Relaxed structures: MgTiO3

Hydrostatic pressure was applied to MgTiO3. The atoms and the lattice relaxed at each pressure.

MgTiO3 (R-3c), at 3 GPa, relaxed in PBEsol (VASP):
{"group": "R-3c", "cell": {"a": 5.155, "c": 13.078}, "sites": [["Mg", "6a", 0, 0, 0.25], ["O", "18e", 0, 0.3823, 0.75], ["Ti", "6b", 0, 0, 0]]}

MgTiO3 (R-3c), at 6 GPa, relaxed in PBEsol (VASP):
{"group": "R-3c", "cell": {"a": 5.137, "c": 12.988}, "sites": [["Mg", "6a", 0, 0, 0.25], ["O", "18e", 0, 0.3819, 0.25], ["Ti", "6b", 0, 0, 0]]}

MgTiO3 (R-3c), at 12 GPa, relaxed in PBEsol (VASP):
{"group": "R-3c", "cell": {"a": 5.105, "c": 12.819}, "sites": [["Mg", "6a", 0, 0, 0.25], ["O", "18e", 0, 0.3811, 0.25], ["Ti", "6b", 0, 0, 0]]}
